Relaxed structures: AgInTe2

In AgInTe2, one Ag atom in 7 was replaced by Mg or Cu. All runs used one cell of 28 atoms, in which the atoms and the lattice relaxed.

Mg substituting for Ag in AgInTe2 (R3m), 1 in 7, relaxed in PBE (VASP):
{"group": "R3", "cell": {"a": 12.413, "c": 22.401}, "sites": [["Ag", "9b", 0.0508, 0.8121, 0.6047], ["Ag", "9b", 0.1413, 0.4295, 0.9388], ["In", "3a", 0, 0, 0.4199], ["In", "9b", 0.0467, 0.8101, 0.0893], ["In", "9b", 0.1402, 0.4238, 0.4203], ["Mg", "3a", 0, 0, 0.9365], ["Te", "3a", 0, 0, 0.2967], ["Te", "3a", 0, 0, 0.805], ["Te", "9b", 0.0457, 0.8088, 0.4742], ["Te", "9b", 0.0482, 0.8096, 0.9646], ["Te", "9b", 0.1419, 0.4281, 0.8084], ["Te", "9b", 0.1454, 0.4287, 0.297]]}

Cu substituting for Ag in AgInTe2 (R3m), 1 in 7, relaxed in PBE (VASP):
{"group": "R3", "cell": {"a": 12.252, "c": 22.338}, "sites": [["Ag", "9b", 0.0529, 0.8091, 0.8916], ["Ag", "9b", 0.1427, 0.4244, 0.226], ["Cu", "3a", 0, 0, 0.2207], ["In", "3a", 0, 0, 0.7052], ["In", "9b", 0.0468, 0.8112, 0.3707], ["In", "9b", 0.1439, 0.4295, 0.7074], ["Te", "3a", 0, 0, 0.0998], ["Te", "3a", 0, 0, 0.5819], ["Te", "9b", 0.0445, 0.8212, 0.2467], ["Te", "9b", 0.0449, 0.8072, 0.7601], ["Te", "9b", 0.1428, 0.4291, 0.0944], ["Te", "9b", 0.1464, 0.4281, 0.5839]]}
